Hexagonal Ta3In3Al2 from first principles

Ta3In3Al2 was modelled from Ti3In3Al2 (P-62m) by replacing Ti by Ta.

How was it computed?
The geometry is from r2SCAN (our DFT code, 500 eV cutoff) under symmetry constraints. Values from the hybrid HSE06 (our DFT code) and PBEsol (our DFT code) follow a separate relaxation.

Computing times, on virtual CPUs of a shared AMD EPYC server
Method | k-points | One run
r2SCAN (our DFT code) | 6×6×11 | 56 s on 1 CPU
r2SCAN (VASP) | 6×6×11 | not given
PBEsol (our DFT code) | 6×6×11 | 34 s on 1 CPU
r2SCAN+SOC (our DFT code) | 6×6×11 | 2.2 min on 6 CPUs
HSE06 (our DFT code) | 5×5×9 | 58 s on 4 CPUs
MN12-SX (VASP) | 6×6×10 | not given
One run is the wall time to compute the 8-atom cell from scratch, at fixed geometry with those k-points, plus any analysis of its bands, orbitals and charges, which differs between methods. MN12-SX (VASP) takes its exact exchange from every second k-point along each axis.

A machine-learned potential finds that this structure, once disturbed, distorts and gains at least 27 meV per atom. HSE06 tends to make a metal's bands too wide and its moments too large, so a GGA is often nearer to measurement. The density of states is a broadened average over interpolated bands, and can be 20% or more from the value at the Fermi level itself.

Where are the atoms?
The crystal is hexagonal (P-62m). Its primitive cell in fractional coordinates:
a, b, c = 7.543, 7.543, 3.029 Å; α, β, γ = 90°, 90°, 120°
Al 0.6667 0.3333 0.5
Al 0.3333 0.6667 0.5
Ta 0 0.6044 0
Ta 0.6044 0 0
Ta 0.3956 0.3956 0
In 0 0.2439 0.5
In 0.2439 0 0.5
In 0.7561 0.7561 0.5

What does the calculation predict?
Property | Method and value
Formation energy (eV/atom) | r2SCAN gives 0.079, HSE06 gives 0.079, PBEsol gives 0.107
Volume per atom (Å³) | r2SCAN gives 18.65, HSE06 gives 18.64, PBEsol gives 18.40
Bulk modulus (GPa) | HSE06 gives 131, PBEsol gives 129
Density of states at E_F (states/eV per atom) | r2SCAN gives 0.46, HSE06 gives 0.35, PBEsol gives 0.49
Shear modulus (GPa) | HSE06 gives 50, PBEsol gives 46

It has no band gap in r2SCAN, and the states at the Fermi level are mainly Ta d. It has none in HSE06 or MN12-SX either.

What is known of its stability?
At 0 K, PBEsol finds no imaginary vibration at the zone centre, though the machine-learned potential SevenNet-l3i5 finds a vibration that is very soft or unstable. In r2SCAN it is unstable against its elements.